Relaxed structures from a DFT study of interstitial Mo in CdS (P63mc)

They can include metastable forms and reference structures, such as a clean host or a free molecule. Learned potentials proposed many of the starting structures, and made any amorphous part.

A periodic cell (Cd24MoS24, charge +4, atomic moments summing to 1.8 μB), relaxed in r2SCAN+rVV10:
49
Lattice="8.2872 0 -6.7361 -4.1436 7.1769 -6.7361 4.1436 7.1769 6.7361" pbc="T T T"
Mo 4.148 7.079 -12.413
S 4.258 4.712 -7.618
S 1.897 8.318 -7.535
S 6.23 8.526 -7.513
Cd 8.24 2.877 -6.807
Cd 2.251 5.957 -6.765
Cd 4.228 2.32 -6.685
Cd 6.137 6.14 -6.749
Cd 4.011 9.427 -6.74
Cd -0.13 9.56 -6.623
Cd 8.34 9.621 -6.63
S -2.266 6.219 -4.466
S 6.432 13.358 -4.48
S 8.272 2.103 -4.338
S 6.162 5.937 -4.253
S 2.082 6.07 -4.266
S 4.027 2.441 -4.169
S 4.236 9.477 -4.242
S 8.349 9.512 -4.117
S 0.091 9.674 -4.113
Cd 8.208 4.77 -3.49
Cd 0.249 4.693 -3.398
Cd 3.977 11.772 -3.443
Cd 8.315 11.858 -3.355
Cd 2.011 1.221 -3.268
Cd 6.04 1.331 -3.261
Cd 4.095 4.834 -3.325
Cd 6.274 8.294 -3.325
Cd 10.394 8.304 -3.259
Cd 2.131 8.402 -3.31
Cd 0.035 12.044 -3.255
Cd -1.92 8.536 -3.238
S 7.978 4.58 -0.979
S -0.023 5.119 -0.95
S 4.459 11.801 -0.984
S 4.009 4.729 -0.805
S 6.34 8.287 -0.806
S 2.099 8.479 -0.794
S 1.815 1.117 -0.648
S 10.59 8.247 -0.643
S 0.029 12.171 -0.584
Cd 9.979 5.731 -0.33
Cd 2.497 13.001 -0.3
Cd 6.051 5.933 0.033
Cd 4.269 9.447 0.02
Cd 2.11 6.119 0.076
S 2.055 5.917 2.622
S 6.243 6.03 2.586
S 4.094 9.554 2.559

A periodic cell (Cd24MoS24, charge +2, atomic moments summing to 1.8 μB), relaxed in r2SCAN+rVV10:
49
Lattice="8.2872 0 -6.7361 -4.1436 7.1769 -6.7361 4.1436 7.1769 6.7361" pbc="T T T"
Mo 4.25 7.129 -12.691
Cd 2.031 8.375 -10.054
Cd 4.168 4.684 -9.965
S 4.214 4.667 -7.471
S 1.94 8.301 -7.548
S 6.238 8.544 -7.439
Cd 2.188 5.94 -6.687
Cd 6.117 6.136 -6.708
Cd -0.109 9.538 -6.652
Cd 4.01 9.455 -6.688
Cd 4.28 2.249 -6.643
Cd 8.346 9.719 -6.61
S 8.341 2.125 -4.38
S 6.448 13.22 -4.408
S 6.177 5.922 -4.201
S 2.048 6.052 -4.183
S -2.259 6.156 -4.238
S 4.237 9.572 -4.183
S 4.114 2.368 -4.123
S 8.376 9.516 -4.094
S 0.065 9.64 -4.133
Cd 8.249 4.663 -3.536
Cd -0.076 4.87 -3.536
Cd 4.238 11.989 -3.513
Cd 4.082 4.783 -3.351
Cd 6.28 8.309 -3.352
Cd 2.007 1.231 -3.308
Cd 2.141 8.438 -3.323
Cd -1.936 8.48 -3.188
S 7.956 4.581 -1.002
S -0.083 5.126 -0.996
S 4.367 11.863 -0.968
S 3.995 4.727 -0.817
S 6.335 8.306 -0.813
S 2.083 8.506 -0.794
S 1.848 1.185 -0.713
S 10.595 8.194 -0.694
S -0.082 12.163 -0.738
Cd 9.939 5.69 -0.182
Cd -0.045 2.87 -0.143
Cd 2.422 12.974 -0.081
Cd 6.04 5.94 0.008
Cd 2.055 6.115 -0.001
Cd 4.266 9.487 0.003
S 2.055 5.903 2.538
S 4.106 9.612 2.545
S 6.278 6.027 2.552
Cd 4.198 4.858 3.41
Cd 2.143 8.272 3.453

A periodic cell (Cd24MoS24, charge +2, atomic moments summing to 3.5 μB), relaxed in r2SCAN+rVV10:
49
Lattice="8.2872 0 -6.7361 -4.1436 7.1769 -6.7361 4.1436 7.1769 6.7361" pbc="T T T"
Mo 4.109 7.164 -12.541
S 4.245 4.718 -7.573
S 2.033 8.289 -7.577
S 6.267 8.508 -7.543
Cd -1.704 5.977 -6.948
Cd 5.821 12.872 -6.788
Cd 4.273 2.325 -6.713
Cd 2.199 5.916 -6.731
Cd 6.165 6.118 -6.729
Cd 4.079 9.445 -6.699
Cd 0.052 9.615 -6.7
Cd 8.342 9.679 -6.627
S 8.281 2.192 -4.382
S -2.273 6.119 -4.349
S 4.165 2.449 -4.207
S 2.024 6.022 -4.223
S 6.172 5.96 -4.221
S 4.178 9.501 -4.192
S 0.057 9.655 -4.155
S 6.148 13.098 -4.229
S 8.347 9.5 -4.104
Cd 8.21 4.684 -3.506
Cd -0.094 4.874 -3.524
Cd 2.105 1.263 -3.408
Cd 4.093 11.882 -3.395
Cd 6.121 1.162 -3.339
Cd 4.082 4.829 -3.341
Cd 6.243 8.325 -3.315
Cd 10.408 8.287 -3.254
Cd 2.088 8.386 -3.321
Cd -1.971 8.468 -3.307
Cd 8.216 11.875 -3.33
Cd 0.002 12.018 -3.244
S 8.013 4.598 -0.965
S -0.035 5.052 -0.974
S 2.142 1.256 -0.869
S 4.337 11.809 -0.868
S 4.045 4.809 -0.815
S 6.324 8.321 -0.781
S 2.08 8.471 -0.792
S 10.567 8.219 -0.65
S 0 12.176 -0.632
Cd 0.142 2.743 -0.249
Cd 6.098 5.95 0.065
Cd 2.058 6.1 0.054
Cd 4.235 9.45 0.078
S 2.031 5.914 2.596
S 6.2 6.005 2.601
S 4.104 9.601 2.608

A periodic cell (Cd24MoS24, atomic moments summing to 3.3 μB), relaxed in r2SCAN+rVV10:
49
Lattice="8.2872 0 -6.7361 -4.1436 7.1769 -6.7361 4.1436 7.1769 6.7361" pbc="T T T"
Mo 4.543 7.411 -11.337
S 4.13 4.775 -7.455
S 2.033 8.385 -7.494
S 6.29 8.387 -7.287
Cd 8.193 2.394 -6.848
Cd 6.222 5.946 -6.659
Cd 2.046 5.987 -6.699
Cd -0.08 9.537 -6.683
Cd 4.133 9.558 -6.723
Cd 6.264 13.169 -6.735
S -2.082 5.609 -4.376
S 7.975 2.57 -4.317
S 4.047 2.397 -4.214
S 2.103 6.015 -4.17
S 0.085 9.587 -4.171
S 4.166 9.599 -4.189
S 6.3 13.208 -4.181
S 6.217 5.946 -4.132
S 8.252 9.521 -4.134
Cd 0.077 4.777 -3.371
Cd 6.178 8.334 -3.369
Cd 4.191 11.986 -3.414
Cd 6.058 1.269 -3.255
Cd 4.143 4.758 -3.346
Cd 8.343 4.862 -3.299
Cd 2.132 8.405 -3.333
Cd 8.29 11.838 -3.209
Cd -1.875 8.464 -3.047
S 2.026 1.19 -0.859
S -0.022 4.802 -0.863
S 10.283 8.342 -0.911
S -0.046 11.92 -0.939
S 4.178 11.962 -0.886
S 4.13 4.744 -0.814
S 8.315 4.779 -0.787
S 2.073 8.372 -0.806
S 6.181 8.352 -0.835
Cd 2.045 13.098 -0.162
Cd 2.06 5.968 -0.038
Cd 6.205 5.959 -0.034
Cd 8.254 9.522 -0.001
Cd 4.141 9.586 -0.018
Cd 0.083 9.636 0.099
S 2.094 5.977 2.492
S 6.268 5.995 2.5
S 4.133 9.577 2.511
Cd 4.192 4.81 3.274
Cd 2.077 8.366 3.306
Cd 6.16 8.361 3.352

A periodic cell (Cd24MoS24, charge +6), relaxed in r2SCAN+rVV10:
49
Lattice="8.2872 0 -6.7361 -4.1436 7.1769 -6.7361 4.1436 7.1769 6.7361" pbc="T T T"
Mo 4.795 6.891 -12.306
S 1.932 8.31 -7.571
S 4.161 4.882 -7.456
S 6.231 8.449 -7.51
Cd 8.027 2.608 -6.88
Cd 4.11 2.486 -6.722
Cd 6.205 6.077 -6.667
Cd 4.033 9.354 -6.734
Cd -0.011 9.563 -6.695
Cd 2.064 6.001 -6.601
Cd 8.242 9.606 -6.567
S 6.602 13.301 -4.476
S 8.326 1.693 -4.408
S -2.041 5.957 -4.272
S 4.246 9.453 -4.252
S 4.147 2.497 -4.175
S 6.168 5.95 -4.166
S 0.134 9.563 -4.187
S 2.103 6.098 -4.125
S 8.218 9.538 -4.095
Cd 4.583 11.8 -3.646
Cd 10.342 8.421 -3.38
Cd 5.965 1.112 -3.283
Cd 8.24 5.018 -3.291
Cd 0.363 4.66 -3.208
Cd 4.114 4.848 -3.239
Cd 6.206 8.28 -3.186
Cd 2.2 8.445 -3.236
Cd -1.857 8.588 -3.18
Cd 8.189 11.784 -3.124
Cd 2.299 12.93 -1.427
S 4.468 11.867 -1.106
S 10.26 8.401 -0.859
S 8.133 4.568 -0.848
S 0 4.924 -0.766
S 1.997 8.527 -0.753
S 3.985 4.76 -0.704
S 6.218 8.306 -0.651
S 1.858 0.93 -0.381
S 0.062 12.311 -0.289
Cd 9.98 6.025 -0.245
Cd 6.128 5.884 -0.083
Cd 4.127 9.611 -0.051
Cd 2.039 6.167 0.071
S 4.067 9.636 2.511
S 2.066 5.995 2.619
S 6.429 5.932 2.695
Cd 6.186 8.426 2.746
Cd 4.176 4.812 2.864

A periodic cell (Cd24MoS24, charge +1, atomic moments summing to 1 μB), relaxed in r2SCAN+rVV10:
49
Lattice="8.2872 0 -6.7361 -4.1436 7.1769 -6.7361 4.1436 7.1769 6.7361" pbc="T T T"
Mo 4.332 7.094 -12.731
Cd 1.987 8.38 -9.994
Cd 4.174 4.694 -9.95
Cd 6.303 8.47 -9.928
S 1.922 8.329 -7.488
S 4.207 4.658 -7.447
S 6.215 8.526 -7.431
Cd 2.18 5.949 -6.683
Cd 6.117 6.122 -6.696
Cd 4.009 9.494 -6.683
Cd 8.315 9.731 -6.624
S 8.282 2.079 -4.356
S 6.444 13.243 -4.342
S 6.218 5.904 -4.187
S 2.05 6.047 -4.173
S -2.276 6.153 -4.23
S 4.224 9.56 -4.172
S 4.1 2.374 -4.144
S 8.37 9.523 -4.103
S 0.029 9.627 -4.128
Cd -0.108 4.887 -3.552
Cd 8.301 4.598 -3.548
Cd 4.297 12.005 -3.546
Cd 4.099 4.782 -3.365
Cd 6.282 8.301 -3.358
Cd 2.008 1.223 -3.278
Cd 2.115 8.441 -3.325
Cd 0.073 12.025 -3.309
S 7.998 4.617 -1
S -0.088 5.121 -1
S 4.388 11.856 -0.988
S 4.012 4.745 -0.829
S 6.335 8.305 -0.819
S 2.07 8.511 -0.794
S -0.11 12.136 -0.765
S 1.838 1.226 -0.727
S 10.607 8.208 -0.736
Cd 2.416 12.97 -0.161
Cd -0.043 2.86 -0.117
Cd 9.98 5.726 -0.115
Cd 6.062 5.937 0.016
Cd 2.052 6.11 -0.015
Cd 4.263 9.493 -0.007
Cd 3.977 2.378 0.09
Cd 8.45 9.402 0.076
S 2.074 5.906 2.519
S 4.116 9.625 2.524
S 6.296 6.016 2.55
Cd 2.149 8.28 3.429

A periodic cell (Cd24MoS24, charge +1, atomic moments summing to 2.5 μB), relaxed in r2SCAN+rVV10:
49
Lattice="8.2872 0 -6.7361 -4.1436 7.1769 -6.7361 4.1436 7.1769 6.7361" pbc="T T T"
Mo 4.486 7.191 -11.337
Cd 4.225 4.642 -9.891
Cd 6.292 8.38 -9.696
S 2.025 8.417 -7.461
S 4.147 4.784 -7.43
S 6.257 8.391 -7.237
Cd 8.182 2.385 -6.881
Cd 2.069 6.015 -6.692
Cd -0.104 9.55 -6.666
Cd 4.112 9.582 -6.662
Cd 6.237 5.943 -6.627
S -1.966 5.764 -4.435
S 8.087 2.408 -4.323
S 4.028 2.44 -4.213
S 2.097 6.06 -4.168
S 8.264 9.56 -4.155
S 6.379 13.315 -4.181
S 6.249 5.916 -4.107
S -0.075 9.519 -4.141
S 4.17 9.617 -4.141
Cd 0.15 4.723 -3.353
Cd 6.205 8.326 -3.37
Cd 4.183 12.016 -3.414
Cd 4.125 4.805 -3.33
Cd 8.355 4.791 -3.293
Cd 2.073 8.457 -3.339
Cd 6.026 1.381 -3.2
S -0.037 11.92 -0.957
S 2.018 1.21 -0.885
S -0.026 4.8 -0.859
S 10.269 8.356 -0.928
S 4.224 11.976 -0.905
S 4.134 4.747 -0.802
S 8.327 4.773 -0.781
S 2.067 8.375 -0.815
S 6.191 8.353 -0.841
Cd 2.071 13.109 -0.281
Cd 4.144 9.587 -0.059
Cd 2.064 5.972 -0.045
Cd 6.212 5.963 -0.048
Cd 10.416 6.007 -0.041
Cd 8.249 9.524 0.005
Cd 0.083 9.636 0.071
S 2.075 5.942 2.485
S 6.258 5.989 2.494
S 4.098 9.571 2.478
Cd 4.175 4.769 3.248
Cd 2.058 8.33 3.288
Cd 6.141 8.372 3.318

A periodic cell (Cd24MoS24, charge +1, atomic moments summing to 4.1 μB), relaxed in r2SCAN+rVV10:
49
Lattice="8.2872 0 -6.7361 -4.1436 7.1769 -6.7361 4.1436 7.1769 6.7361" pbc="T T T"
Mo 4.27 7.253 -11.588
S 4.13 4.758 -7.506
S 2.039 8.367 -7.511
S 6.21 8.371 -7.532
Cd 8.245 2.474 -6.779
Cd 2.064 5.973 -6.718
Cd 6.196 5.976 -6.733
Cd 4.126 9.559 -6.747
Cd 8.291 9.563 -6.726
S 4.09 2.416 -4.192
S -2.01 5.9 -4.168
S 2.089 6.01 -4.193
S 6.199 5.982 -4.206
S 8.286 9.517 -4.201
S 0.077 9.614 -4.206
S 4.174 9.569 -4.218
S 6.227 13.158 -4.174
S 8.249 2.479 -4.149
Cd 4.143 4.802 -3.354
Cd 2.123 8.389 -3.353
Cd 6.206 8.356 -3.355
Cd 4.111 11.926 -3.372
Cd 2.055 1.193 -3.33
Cd 6.086 1.27 -3.263
Cd 0.13 4.714 -3.339
Cd 8.294 4.928 -3.329
Cd -1.899 8.463 -3.277
Cd 8.302 11.815 -3.257
S 2.028 1.178 -0.793
S -0.002 4.834 -0.828
S 4.13 4.771 -0.827
S 8.255 4.772 -0.818
S 6.197 8.349 -0.831
S 2.059 8.371 -0.828
S 10.338 8.37 -0.82
S 4.185 11.92 -0.847
S -0.006 11.951 -0.82
Cd 2.134 13.088 -0.062
Cd 4.095 2.392 0.005
Cd 2.089 5.992 0.009
Cd 6.184 5.97 0.011
Cd 10.319 5.955 -0.04
Cd 4.134 9.534 0.004
Cd 8.252 9.527 0.016
S 2.105 5.982 2.54
S 6.24 6.002 2.542
S 4.141 9.545 2.537
Cd 4.18 4.817 3.381
Cd 2.081 8.364 3.379

A periodic cell (Cd24MoS24, charge +3, atomic moments summing to 2.6 μB), relaxed in r2SCAN+rVV10:
49
Lattice="8.2872 0 -6.7361 -4.1436 7.1769 -6.7361 4.1436 7.1769 6.7361" pbc="T T T"
Mo 4.146 7.173 -12.597
S 4.253 4.688 -7.534
S 1.928 8.313 -7.545
S 6.236 8.521 -7.539
Cd 2.234 5.952 -6.721
Cd 6.144 6.14 -6.72
Cd 4.031 9.427 -6.722
Cd 4.203 2.307 -6.629
Cd -0.097 9.556 -6.631
Cd 8.321 9.665 -6.629
S 8.274 2.158 -4.39
S -2.261 6.123 -4.394
S 6.437 13.257 -4.398
S 6.159 5.93 -4.218
S 2.051 6.073 -4.22
S 4.235 9.544 -4.221
S 4.056 2.402 -4.113
S 8.343 9.495 -4.113
S 0.061 9.654 -4.116
Cd 8.232 4.74 -3.51
Cd 0.007 4.846 -3.507
Cd 4.202 11.93 -3.514
Cd 1.994 1.213 -3.277
Cd 6.098 1.24 -3.296
Cd 4.067 4.813 -3.333
Cd 6.254 8.301 -3.326
Cd 10.399 8.288 -3.279
Cd 2.14 8.44 -3.32
Cd -1.958 8.459 -3.29
Cd 8.316 11.841 -3.285
Cd 0.064 12.036 -3.284
S 7.991 4.577 -0.989
S -0.038 5.133 -0.988
S 4.459 11.805 -0.994
S 4.008 4.732 -0.803
S 6.322 8.284 -0.797
S 2.085 8.503 -0.793
S 1.853 1.096 -0.65
S 0.021 12.201 -0.652
S 10.551 8.232 -0.65
Cd -0.041 2.874 -0.168
Cd 9.956 5.701 -0.178
Cd 2.514 12.948 -0.167
Cd 6.062 5.922 0.034
Cd 2.091 6.127 0.042
Cd 4.259 9.46 0.037
S 2.073 5.909 2.587
S 6.28 6.02 2.58
S 4.092 9.602 2.584

A periodic cell (Cd24MoS24, charge +5, atomic moments summing to 0.9 μB), relaxed in r2SCAN+rVV10:
49
Lattice="8.2872 0 -6.7361 -4.1436 7.1769 -6.7361 4.1436 7.1769 6.7361" pbc="T T T"
Mo 4.707 6.84 -12.164
S 1.865 8.369 -7.543
S 6.22 8.484 -7.465
S 4.154 4.877 -7.422
Cd 8.094 2.634 -6.908
Cd 4.1 2.458 -6.711
Cd 6.207 6.101 -6.67
Cd 3.996 9.372 -6.727
Cd -0.176 9.52 -6.656
Cd 2.057 6.045 -6.63
Cd 8.232 9.738 -6.61
S 8.338 1.873 -4.407
S 6.631 13.301 -4.449
S 4.144 2.449 -4.158
S 6.202 5.878 -4.164
S -2.074 5.952 -4.163
S 4.244 9.434 -4.237
S 2.134 6.099 -4.143
S 8.212 9.494 -4.122
S 0.107 9.556 -4.141
Cd 4.577 11.791 -3.659
Cd 8.286 4.877 -3.353
Cd 10.345 8.402 -3.372
Cd 6.088 1.206 -3.265
Cd 0.37 4.675 -3.247
Cd 4.119 4.811 -3.249
Cd 6.212 8.225 -3.207
Cd 2.183 8.44 -3.221
Cd -1.923 8.618 -3.146
Cd 8.186 11.708 -3.086
Cd 2.34 13.05 -1.477
S 4.461 11.887 -1.116
S 8.178 4.581 -0.87
S -0.008 4.964 -0.812
S 10.277 8.422 -0.846
S 3.983 4.726 -0.713
S 6.195 8.294 -0.663
S 1.967 8.53 -0.739
S 1.797 0.921 -0.364
S 0.121 12.316 -0.419
Cd 10.085 6.004 -0.308
Cd 6.134 5.852 -0.104
Cd 4.106 9.62 -0.08
Cd 2.052 6.159 0.059
S 4.068 9.632 2.498
S 6.453 5.9 2.606
S 2.093 5.972 2.614
Cd 6.173 8.392 2.757
Cd 4.204 4.798 2.978

A periodic cell (Cd24MoS24, charge +2, atomic moments summing to 3.4 μB), relaxed in r2SCAN+rVV10:
49
Lattice="8.2872 0 -6.7361 -4.1436 7.1769 -6.7361 4.1436 7.1769 6.7361" pbc="T T T"
Cd 6.138 8.465 -10.066
S 4.284 4.692 -7.693
S 6.098 8.294 -7.577
S 1.782 8.247 -7.406
Cd 2.146 5.639 -6.993
Cd 6.28 5.927 -6.739
Cd 3.995 9.434 -6.743
Cd 8.152 9.49 -6.743
Cd 8.303 2.228 -6.622
Mo -0.045 7.275 -5.74
S 1.839 6.091 -4.382
S -1.895 6.072 -4.346
S -0.037 9.62 -4.267
S 4.054 2.464 -4.164
S 6.18 6.035 -4.23
S 4.153 9.5 -4.235
S 8.33 9.598 -4.229
S 6.203 13.19 -4.162
S 8.159 2.36 -4.102
Cd 4.07 4.901 -3.529
Cd 4.137 11.888 -3.472
Cd 8.306 11.988 -3.493
Cd 6.266 8.415 -3.361
Cd 6.063 1.201 -3.277
Cd -0.01 4.636 -3.302
Cd 8.185 4.776 -3.332
Cd 10.337 8.341 -3.337
Cd 2.083 8.465 -3.312
Cd 2.107 1.132 -3.248
S 4.049 5.112 -0.991
S 4.098 11.737 -0.929
S -0.23 11.863 -0.883
S -0.004 4.61 -0.801
S 8.167 4.665 -0.801
S 10.38 8.299 -0.807
S 1.977 8.383 -0.822
S 6.253 8.387 -0.836
S 2.22 1.056 -0.629
Cd 1.913 12.785 -0.195
Cd 4.066 2.863 -0.123
Cd 10.189 5.935 0.035
Cd 1.9 6.021 0.032
Cd 6.219 6.03 0.019
Cd 8.335 9.509 0.026
Cd 4.129 9.392 0.064
S 1.956 5.966 2.543
S 6.198 5.962 2.562
S 4.173 9.459 2.596
Cd 4.064 4.856 3.329

A periodic cell (Cd24MoS24, charge +1, atomic moments summing to 4.1 μB), relaxed in r2SCAN+rVV10:
49
Lattice="8.2872 0 -6.7361 -4.1436 7.1769 -6.7361 4.1436 7.1769 6.7361" pbc="T T T"
Cd 4.132 4.785 -10.086
Cd 2.087 8.457 -9.996
S 6.383 8.245 -7.657
S 4.07 4.817 -7.555
S 2.072 8.586 -7.407
Cd 4.496 9.576 -6.899
Cd 2.046 6.107 -6.753
Cd 4.123 2.424 -6.728
Cd 8.219 2.357 -6.736
Cd 6.201 5.885 -6.745
Mo 2.082 10.54 -5.554
S -0.038 9.555 -4.285
S 4.113 2.308 -4.19
S 8.299 2.379 -4.199
S -2.059 5.892 -4.217
S 6.193 5.915 -4.218
S 2.016 5.962 -4.235
S 4.188 9.536 -4.241
S 8.271 9.589 -4.212
S 6.238 13.247 -4.137
Cd 4.081 4.739 -3.477
Cd -2.086 8.28 -3.452
Cd 0.006 4.688 -3.378
Cd 8.316 4.791 -3.425
Cd 2.061 8.298 -3.356
Cd 6.268 8.297 -3.404
Cd 10.333 8.384 -3.386
Cd 4.258 11.944 -3.331
S 1.9 1.044 -0.961
S -0.01 4.729 -0.851
S 4.041 4.817 -0.945
S 8.321 4.822 -0.884
S 2.081 8.421 -0.864
S 6.206 8.42 -0.871
S 10.297 8.398 -0.86
S -0.087 11.968 -0.811
S 4.161 12.003 -0.83
Cd 3.794 2.399 -0.207
Cd 6.158 6.039 -0.206
Cd 2.005 6.027 -0.064
Cd 0.034 9.592 0.006
Cd 4.144 9.606 -0.029
Cd 2.036 13.059 0.004
Cd 10.324 6.059 0.065
S 6.198 5.712 2.421
S 2.056 6.016 2.464
S 4.148 9.49 2.49
Cd 6.186 8.211 3.227
Cd 3.999 4.769 3.424

A periodic cell (Cd24MoS24, charge +1, atomic moments summing to 4.2 μB), relaxed in r2SCAN+rVV10:
49
Lattice="8.2872 0 -6.7361 -4.1436 7.1769 -6.7361 4.1436 7.1769 6.7361" pbc="T T T"
Cd 4.52 4.725 -10.192
Cd 2.132 8.264 -10.104
S 4.16 4.799 -7.599
S 2.049 8.415 -7.587
S 6.191 8.447 -7.579
Cd -2.129 6.101 -6.79
Cd 6.232 6.055 -6.776
Cd 4.101 9.646 -6.799
Cd 4.249 2.384 -6.698
Cd 8.272 2.427 -6.725
Cd 2.03 6.064 -6.74
Cd 6.234 13.094 -6.627
S -1.921 6.113 -4.265
S 8.463 9.525 -4.308
S 4.177 9.626 -4.261
S 4.236 2.357 -4.195
S 8.282 2.384 -4.194
S 2.14 5.97 -4.247
S 6.251 5.96 -4.239
S 0.067 9.62 -4.218
S 6.252 12.977 -4.051
Cd 6.325 8.343 -3.593
Cd 3.798 12.081 -3.62
Cd 2.136 8.369 -3.463
Cd 2.097 1.338 -3.362
Cd 0.078 4.825 -3.377
Cd 4.19 4.761 -3.415
Cd 8.306 4.768 -3.355
Cd -2.023 8.485 -3.37
Mo 6.128 11.018 -2.22
S 6.201 8.652 -0.969
S -0.028 4.796 -0.86
S 4.136 4.856 -0.895
S 2.082 8.346 -0.931
S 0.005 11.988 -0.852
S 4.063 12.021 -0.92
S 2.083 1.305 -0.847
S 8.256 4.891 -0.819
S 10.395 8.302 -0.79
Cd 6.163 6.163 -0.19
Cd 0.046 9.571 -0.109
Cd 4.157 2.489 -0.01
Cd 2.043 5.982 -0.037
Cd 4.006 9.614 0.036
S 6.027 6.193 2.368
S 2.052 5.955 2.491
S 4.134 9.621 2.536
Cd 4.117 4.816 3.351
Cd 2.161 8.288 3.415

A periodic cell (Cd24MoS24, atomic moments summing to 3.3 μB), relaxed in r2SCAN+rVV10:
49
Lattice="8.2872 0 -6.7361 -4.1436 7.1769 -6.7361 4.1436 7.1769 6.7361" pbc="T T T"
Cd 2.212 8.409 -9.999
Cd 3.632 4.405 -8.958
S 6.154 8.27 -7.79
S 2.141 8.369 -7.486
Cd 4.265 9.577 -6.746
S 4.17 4.804 -6.621
Cd 1.94 6.06 -6.516
Cd 6.354 6.104 -6.533
Cd 4.217 2.235 -6.449
Mo 7.777 11.598 -4.865
S 8.434 9.233 -4.639
S 6.119 13.412 -4.509
S -2.37 5.755 -4.289
S 8.329 2.429 -4.247
S -0.007 9.482 -4.242
S 4.236 9.61 -4.228
S 4.193 2.337 -3.953
S 1.905 5.996 -4.013
S 6.243 6.104 -4.015
Cd -2.107 8.171 -3.613
Cd 4.106 4.831 -3.475
Cd 2.162 8.429 -3.453
Cd 0.016 11.878 -3.459
Cd 4.248 12.041 -3.528
Cd 8.313 4.812 -3.422
Cd -0.235 4.817 -3.338
Cd 6.377 8.568 -3.349
S 10.337 8.509 -1.008
S 4.224 12 -0.957
S 4.145 4.79 -0.889
S 8.237 4.757 -0.894
S 2.23 8.376 -0.926
S -0.011 11.956 -0.874
S 2.066 1.183 -0.794
S -0.031 4.81 -0.805
S 6.311 8.437 -0.81
Cd -0.001 9.402 -0.433
Cd 10.257 6.101 -0.313
Cd 4.171 2.417 -0.06
Cd 2.087 5.99 -0.068
Cd 6.187 6.009 -0.064
Cd 2.148 13.124 -0.059
Cd -0.02 2.397 -0.031
Cd 4.22 9.641 -0.023
S 2.126 5.948 2.484
S 6.205 5.958 2.49
S 4.265 9.634 2.502
Cd 2.218 8.374 3.197
Cd 6.218 8.312 3.412

A periodic cell (Cd48MoS48, charge +2, atomic moments summing to 3.5 μB), relaxed in r2SCAN+rVV10:
97
Lattice="0 0 13.4722 12.4308 7.1769 0 0 14.3539 0" pbc="T T T"
Cd 8.402 9.554 0.007
Cd 0.037 9.694 0.014
Mo 12.344 7.141 0.96
S 12.388 9.339 2.37
S 1.839 13.262 2.374
S 4.141 2.405 2.486
S 2.001 5.927 2.493
S 10.268 5.937 2.521
S 6.18 6.006 2.52
S 4.061 9.562 2.515
S 8.242 9.574 2.522
S 6.123 13.14 2.489
S 10.299 13.106 2.51
S 8.278 16.716 2.519
S 12.406 16.72 2.529
Cd 4.113 4.798 3.33
Cd 12.365 11.893 3.292
Cd 4.04 11.962 3.289
Cd 6.197 15.533 3.33
Cd 2.137 1.254 3.442
Cd 8.172 4.726 3.418
Cd 2.022 8.312 3.377
Cd 10.215 8.347 3.439
Cd 6.159 8.4 3.365
Cd 8.198 11.961 3.372
Cd 10.342 15.503 3.364
Cd 12.329 19.044 3.443
S 12.388 11.902 5.82
S 4.055 11.978 5.817
S 2.051 1.203 5.937
S 4.101 4.794 5.852
S 8.244 4.774 5.935
S 10.338 8.347 5.935
S 2.018 8.378 5.898
S 6.21 8.402 5.889
S 8.25 11.934 5.894
S 6.185 15.529 5.853
S 10.368 15.556 5.888
S 12.389 19.157 5.938
Cd 4.157 2.417 6.694
Cd 2.015 5.967 6.66
Cd 6.154 6.005 6.687
Cd 4.111 9.574 6.662
Cd 6.16 13.135 6.66
Cd 10.331 13.152 6.659
Cd 8.261 16.701 6.687
Cd 10.305 5.963 6.789
Cd 8.276 9.561 6.784
Cd 12.395 9.558 6.768
Cd 2.034 13.16 6.768
Cd 12.407 16.764 6.786
S 4.193 2.437 9.222
S 2.055 6.014 9.197
S 6.176 6.018 9.218
S 4.158 9.548 9.201
S 6.22 13.143 9.197
S 10.335 13.203 9.198
S 8.286 16.706 9.218
S 10.329 5.975 9.337
S 8.353 9.546 9.327
S 12.419 9.582 9.309
S 0.004 9.659 9.329
S 2.066 13.168 9.31
Cd 2.13 1.248 9.986
Cd 8.206 4.745 9.953
Cd 2.074 8.393 10.046
Cd 4.167 11.93 9.985
Cd 8.292 11.973 10.04
Cd 12.405 12.024 9.977
Cd 6.218 15.522 10.049
Cd 4.115 4.825 10.051
Cd 6.228 8.392 10.074
Cd 10.372 15.573 10.076
Cd 10.401 8.341 10.194
Cd 12.417 19.212 10.196
S 2.165 1.268 12.542
S 8.01 4.637 12.506
S 4.302 11.852 12.535
S 12.407 12.175 12.53
S 4.065 4.833 12.591
S 6.321 8.379 12.617
S 2.072 8.489 12.593
S 8.378 11.921 12.587
S 6.201 15.476 12.589
S 10.408 15.661 12.619
S 10.556 8.239 12.82
S 12.409 19.395 12.823
Cd 0.183 2.695 13.245
Cd 2.421 13.195 13.251
Cd 4.232 2.459 13.426
Cd 9.929 5.736 13.436
Cd 2.064 6.115 13.442
Cd 6.32 13.101 13.437
Cd 6.103 6.018 13.47
Cd 4.218 9.489 13.467
Cd 10.318 13.28 13.46
Cd 8.249 16.645 13.467
